Computed properties of Bi4Se4I3Br (Pm)

This crystal was built from BiSeI (Pnma) by replacing 25% of the I by Br in an ordered pattern.

Method
We optimised the atoms and lattice with plane-wave r2SCAN in VASP, keeping the symmetry. We then ran the hybrid HSE06 (VASP) on the result. For comparison we relaxed it with PBEsol (VASP).

Computing times, on virtual CPUs of a shared AMD EPYC server
Method | k-points | One run
r2SCAN (VASP) | 3×6×2 | not given
r2SCAN (GPAW) | 3×6×2 | 6.3 min on 8 CPUs
PBEsol (VASP) | 3×6×2 | not given
MS2 (VASP) | 3×6×2 | not given
HSE06 (VASP) | 2×3×1 | not given
One run is the wall time to compute the 12-atom cell from scratch, at fixed geometry with those k-points, plus any analysis of its bands, orbitals and charges, which differs between methods.

A machine-learned potential finds that this structure, once disturbed, distorts and gains at least 19 meV per atom. Spin-orbit coupling is left out of the properties listed below, though the crystal holds Bi and I. The formation energy's elemental references include the Br2 molecule and the I2 molecule.

Structure
Monoclinic, Pm (No. 6), with a = 8.866 Å, b = 4.230 Å, c = 10.972 Å, β = 91.0°
Se 1b (0.175, 1/2, 0.9636), 1a (0.325, 0, 0.4504), 1b (0.669, 1/2, 0.5363), 1a (0.831, 0, 0.0442)
Br 1b (0.478, 1/2, 0.1925)
I 1a (0.023, 0, 0.6819), 1b (0.977, 1/2, 0.3223), 1a (0.522, 0, 0.8158)
Bi 1a (0.119, 0, 0.1341), 1b (0.887, 1/2, 0.8732), 1a (0.611, 0, 0.3638), 1b (0.383, 1/2, 0.6220)

Stability
At 0 K, the machine-learned potential PET-OMAD-S finds no imaginary vibration in a supercell of 24 atoms.

Properties
Method | Band gap (eV) | Formation energy (eV/atom) | Volume per atom (Å³) | Harmonic-mean electron mass (m_e)
r2SCAN | 1.80 | −0.589 | 34.29 | 0.356
HSE06 | 2.20 | n/a | n/a | n/a
PBEsol | 1.32 | −0.539 | 31.43 | 0.274

In r2SCAN the gap is nearly direct; the valence edge is mainly Se p and I p; the conduction edge is mainly Bi p.